Relaxed structures: Li3AlGa2O6

One point defect at a time was put into Li3AlGa2O6: Li vacancy (site 2 of 2); Ga-on-Li antisite (site 2 of 2); Al-on-Ga antisite. The perfect cell has 36 atoms. Its lattice was held, and the atoms relaxed.

Li3AlGa2O6 (C2/m), relaxed in r2SCAN (VASP):
{"group": "C2/m", "cell": {"a": 4.98, "b": 8.628, "c": 5.052, "beta": 109.18}, "sites": [["Al", "2d", 0, 0.5, 0.5], ["Ga", "4h", 0, 0.1668, 0.5], ["Li", "2a", 0, 0, 0], ["Li", "4g", 0, 0.3352, 0], ["O", "4i", 0.2486, 0.5, 0.2789], ["O", "8j", 0.2353, 0.3387, 0.7225]]}

Li3AlGa2O6 (C2/m), relaxed in MS1 (VASP):
{"group": "C2/m", "cell": {"a": 4.996, "b": 8.64, "c": 5.05, "beta": 109.26}, "sites": [["Al", "2d", 0, 0.5, 0.5], ["Ga", "4h", 0, 0.1666, 0.5], ["Li", "2a", 0, 0, 0], ["Li", "4g", 0, 0.335, 0], ["O", "4i", 0.2474, 0.5, 0.2775], ["O", "8j", 0.2363, 0.3389, 0.7233]]}

A neutral Li vacancy (site 2 of 2) in Li3AlGa2O6 (C2/m), 36-atom cell, spin-polarized, relaxed in r2SCAN (VASP):
{"group": "C2/m", "cell": {"a": 9.686, "b": 8.628, "c": 8.176, "beta": 115.83}, "sites": [["Al", "2d", 0, 0.5, 0.5], ["Al", "4i", 0.1673, 0, 0.8345], ["Ga", "4h", 0, 0.1674, 0.5], ["Ga", "8j", 0.161, 0.3357, 0.8345], ["Li", "4g", 0, 0.1734, 0], ["Li", "4i", 0.1677, 0, 0.3306], ["Li", "8j", 0.167, 0.3373, 0.3289], ["O", "4i", 0.007, 0.5, 0.7326], ["O", "4i", 0.1566, 0, 0.5947], ["O", "4i", 0.1784, 0, 0.0733], ["O", "8j", 0.0119, 0.1611, 0.7506], ["O", "8j", 0.1525, 0.3379, 0.5834], ["O", "8j", 0.1864, 0.3345, 0.0874]]}

A neutral Li vacancy (site 2 of 2) in Li3AlGa2O6 (C2/m), 36-atom cell, spin-polarized, relaxed in PBEsol (VASP):
{"group": "C2/m", "cell": {"a": 9.715, "b": 8.64, "c": 8.196, "beta": 115.89}, "sites": [["Al", "2d", 0, 0.5, 0.5], ["Al", "4i", 0.1676, 0, 0.8342], ["Ga", "4h", 0, 0.1676, 0.5], ["Ga", "8j", 0.1615, 0.3355, 0.8352], ["Li", "4g", 0, 0.1725, 0], ["Li", "4i", 0.1681, 0, 0.3307], ["Li", "8j", 0.1655, 0.3364, 0.3268], ["O", "4i", 0.0074, 0.5, 0.7334], ["O", "4i", 0.1567, 0, 0.5942], ["O", "4i", 0.1778, 0, 0.0732], ["O", "8j", 0.0114, 0.1612, 0.7503], ["O", "8j", 0.1527, 0.3378, 0.5834], ["O", "8j", 0.1863, 0.3342, 0.0878]]}

A neutral Li vacancy (site 2 of 2) in Li3AlGa2O6 (C2/m), 36-atom cell, spin-polarized, relaxed in MS1 (VASP):
{"group": "C2/m", "cell": {"a": 9.679, "b": 8.64, "c": 8.193, "beta": 115.69}, "sites": [["Al", "2d", 0, 0.5, 0.5], ["Al", "4i", 0.1648, 0, 0.8338], ["Ga", "4h", 0, 0.1675, 0.5], ["Ga", "8j", 0.1599, 0.339, 0.8331], ["Li", "4g", 0, 0.1695, 0], ["Li", "4i", 0.17, 0, 0.3345], ["Li", "8j", 0.1671, 0.3387, 0.3288], ["O", "4i", 0.0046, 0.5, 0.7318], ["O", "4i", 0.1575, 0, 0.5959], ["O", "4i", 0.1765, 0, 0.0729], ["O", "8j", 0.0114, 0.1618, 0.7505], ["O", "8j", 0.153, 0.3385, 0.584], ["O", "8j", 0.1867, 0.3345, 0.0858]]}

A neutral Ga-on-Li antisite (site 2 of 2) in Li3AlGa2O6 (C2/m), 36-atom cell, relaxed in r2SCAN (VASP):
{"group": "C2/m", "cell": {"a": 9.686, "b": 8.628, "c": 8.176, "beta": 115.83}, "sites": [["Al", "2d", 0, 0.5, 0.5], ["Al", "4i", 0.158, 0, 0.8303], ["Ga", "2b", 0, 0.5, 0], ["Ga", "4h", 0, 0.1671, 0.5], ["Ga", "8j", 0.1647, 0.3343, 0.8303], ["Li", "4g", 0, 0.1608, 0], ["Li", "4i", 0.1696, 0, 0.3368], ["Li", "8j", 0.1716, 0.3296, 0.3388], ["O", "4i", 0.01, 0.5, 0.7269], ["O", "4i", 0.1557, 0, 0.595], ["O", "4i", 0.1758, 0, 0.0725], ["O", "8j", 0.0075, 0.162, 0.7487], ["O", "8j", 0.1531, 0.3375, 0.5805], ["O", "8j", 0.1941, 0.333, 0.093]]}

A neutral Ga-on-Li antisite (site 2 of 2) in Li3AlGa2O6 (C2/m), 36-atom cell, relaxed in PBEsol (VASP):
{"group": "C2/m", "cell": {"a": 9.715, "b": 8.64, "c": 8.196, "beta": 115.89}, "sites": [["Al", "2d", 0, 0.5, 0.5], ["Al", "4i", 0.1585, 0, 0.8302], ["Ga", "2b", 0, 0.5, 0], ["Ga", "4h", 0, 0.1671, 0.5], ["Ga", "8j", 0.1648, 0.3343, 0.8304], ["Li", "4g", 0, 0.1608, 0], ["Li", "4i", 0.1695, 0, 0.3366], ["Li", "8j", 0.1716, 0.3292, 0.3388], ["O", "4i", 0.0095, 0.5, 0.7279], ["O", "4i", 0.156, 0, 0.5947], ["O", "4i", 0.1758, 0, 0.0724], ["O", "8j", 0.0075, 0.162, 0.7487], ["O", "8j", 0.1533, 0.3375, 0.5805], ["O", "8j", 0.1929, 0.3327, 0.0929]]}

A neutral Al-on-Ga antisite in Li3AlGa2O6 (C2/m), 36-atom cell, relaxed in r2SCAN (VASP):
36
Lattice="-2.8759 3.3207 4.7713 1.4379 -4.151 4.7713 5.7503 3.3199 4.7709" pbc="T T T"
O 1.433 0.774 1.322
O 0.044 -0.028 3.442
Li 2.868 -1.648 4.771
Li 1.45 0.809 4.771
Li -0.001 3.321 4.771
O 1.491 -0.801 6.102
O 4.317 -0.777 6.124
O 2.877 1.607 6.101
O 5.793 1.63 6.124
O -0.048 1.685 6.098
O 1.483 4.181 6.106
O 4.262 4.181 6.096
Ga 1.437 -2.49 7.155
Ga 4.316 -2.483 7.158
Ga -0.009 0.001 7.155
Al 2.892 0.001 7.16
Al 5.751 -0.001 7.157
Al -1.448 2.477 7.153
Ga 1.437 2.491 7.159
Ga 4.316 2.484 7.157
O -0.05 -1.685 8.207
O 2.878 -1.607 8.215
O 1.488 0.805 8.22
O 4.317 0.778 8.189
O -1.486 0.854 8.19
O -0.053 3.289 8.212
O 2.874 3.379 8.217
Li 4.323 -0.817 9.539
Li 5.738 1.638 9.526
Li 4.295 4.149 9.546
Li 2.884 1.66 9.556
Li 1.462 4.15 9.558
O 4.263 2.466 10.891
Al 4.304 0.844 11.928
O 2.92 1.691 12.965
Li 4.308 2.482 14.3

A neutral Al-on-Ga antisite in Li3AlGa2O6 (C2/m), 36-atom cell, relaxed in PBEsol (VASP):
36
Lattice="-2.8794 3.3257 4.7861 1.4405 -4.1565 4.7861 5.7609 3.3261 4.787" pbc="T T T"
O 1.437 0.776 1.324
Ga 0 1.662 2.393
O 0.044 -0.028 3.457
Li 2.875 -1.653 4.786
Li 1.448 0.818 4.786
O 1.492 -0.804 6.118
O 4.325 -0.78 6.139
O 2.884 1.612 6.116
O 5.803 1.635 6.141
O -0.045 1.686 6.114
O 1.486 4.186 6.122
O 4.273 4.186 6.114
Ga 4.325 -2.487 7.181
Ga -0.007 0 7.178
Al 2.896 0.001 7.182
Al 5.761 0 7.18
Al -1.447 2.481 7.177
Ga 1.442 2.495 7.18
Ga 4.324 2.489 7.18
O -0.046 -1.686 8.237
O 2.884 -1.611 8.244
O 1.49 0.807 8.249
O 4.325 0.782 8.219
O -1.485 0.854 8.22
O -0.048 3.295 8.241
O 2.88 3.382 8.246
Li 1.44 -0.829 9.572
Li 4.33 -0.815 9.565
Li 2.887 1.665 9.58
Li 5.753 1.652 9.564
Li 1.456 4.159 9.581
Li 4.304 4.158 9.581
Li 2.877 6.647 9.566
O 4.274 2.472 10.921
Al 4.314 0.845 11.966
O 2.926 1.693 13.011
